Relaxed structures: SrSiO3

In SrSiO3, one Si atom in 8 was replaced by Ga or Sb. All runs used one cell of 40 atoms, in which the atoms and the lattice relaxed.

Ga substituting for Si in SrSiO3 (Pm-3m), 1 in 8, relaxed in r2SCAN (VASP):
{"group": "Pm-3m", "cell": {"a": 7.391}, "sites": [["Ga", "1a", 0, 0, 0], ["O", "6e", 0, 0, 0.267], ["O", "6f", 0.252, 0.5, 0.5], ["O", "12h", 0, 0.2544, 0.5], ["Si", "1b", 0.5, 0.5, 0.5], ["Si", "3c", 0, 0.5, 0.5], ["Si", "3d", 0, 0, 0.5], ["Sr", "8g", 0.2504, 0.2504, 0.2504]]}

Ga substituting for Si in SrSiO3 (Pm-3m), 1 in 8, relaxed in PBEsol (VASP):
{"group": "Pm-3m", "cell": {"a": 7.38}, "sites": [["Ga", "1a", 0, 0, 0], ["O", "6e", 0, 0, 0.2662], ["O", "6f", 0.2517, 0.5, 0.5], ["O", "12h", 0, 0.254, 0.5], ["Si", "1b", 0.5, 0.5, 0.5], ["Si", "3c", 0, 0.5, 0.5], ["Si", "3d", 0, 0, 0.5], ["Sr", "8g", 0.2503, 0.2503, 0.2503]]}

Sb substituting for Si in SrSiO3 (Pm-3m), 1 in 8, spin-polarized, relaxed in r2SCAN (VASP):
{"group": "Pm-3m", "cell": {"a": 7.466}, "sites": [["O", "6e", 0, 0, 0.2722], ["O", "6f", 0.2532, 0.5, 0.5], ["O", "12h", 0, 0.2548, 0.5], ["Sb", "1a", 0, 0, 0], ["Si", "1b", 0.5, 0.5, 0.5], ["Si", "3c", 0, 0.5, 0.5], ["Si", "3d", 0, 0, 0.5], ["Sr", "8g", 0.2555, 0.2555, 0.2555]]}

Sb substituting for Si in SrSiO3 (Pm-3m), 1 in 8, spin-polarized, relaxed in PBEsol (VASP):
{"group": "Pm-3m", "cell": {"a": 7.459}, "sites": [["O", "6e", 0, 0, 0.2711], ["O", "6f", 0.253, 0.5, 0.5], ["O", "12h", 0, 0.2544, 0.5], ["Sb", "1a", 0, 0, 0], ["Si", "1b", 0.5, 0.5, 0.5], ["Si", "3c", 0, 0.5, 0.5], ["Si", "3d", 0, 0, 0.5], ["Sr", "8g", 0.2556, 0.2556, 0.2556]]}
